Computed properties of Ni3In5Al (P3m1)

This crystal was modelled from Pt3In5Al (P3m1; itself made from PtIn2 by substitution) by replacing Pt by Ni.

How was it computed?
We optimised the atoms and lattice with plane-wave PBEsol in Quantum ESPRESSO, keeping the symmetry. For comparison we relaxed it with the machine-learned potential MACE-MPA-0.

Computing times, on virtual CPUs of a shared server
Method | k-points | One run
PBEsol (Quantum ESPRESSO) | 8×8×3 | 2 min on 8 CPUs
MACE-MPA-0 | n/a | under 1 s on 1 CPU
One run is the wall time to compute the 9-atom cell from scratch, at fixed geometry with those k-points, plus any analysis of its bands, orbitals and charges, which differs between methods.

The density of states is a broadened average over interpolated bands, and can be 20% or more from the value at the Fermi level itself. The properties listed below are for a state with no moment on Ni.

Where are the atoms?
data_Ni3In5Al
_symmetry_space_group_name_H-M 'P3m1'
_symmetry_Int_Tables_number 156
_cell_length_a 4.245
_cell_length_b 4.245
_cell_length_c 10.633
_cell_angle_alpha 90
_cell_angle_beta 90
_cell_angle_gamma 120
loop_
_atom_site_label
_atom_site_fract_x
_atom_site_fract_y
_atom_site_fract_z
Al1 0.6667 0.3333 0.9158
In1 0 0 0.7576
In2 0.3333 0.6667 0.5845
In3 0.6667 0.3333 0.4207
In4 0 0 0.244
In5 0.3333 0.6667 0.075
Ni1 0 0 0.9942
Ni2 0.6667 0.3333 0.6767
Ni3 0.3333 0.6667 0.3316

What does the calculation predict?
Property | PBEsol | MACE-MPA-0
Formation energy (eV/atom) | −0.168 | −0.153
Volume per atom (Å³) | 18.44 | 19.46
Bulk modulus (GPa) | n/a | 74
Density of states at E_F (states/eV per atom) | 0.43 | n/a

It has no band gap in PBEsol, and the states at the Fermi level are mainly Ni d and In p.

What is known of its stability?
At 0 K, MACE-MPA-0 finds no imaginary vibration in a supercell of 36 atoms.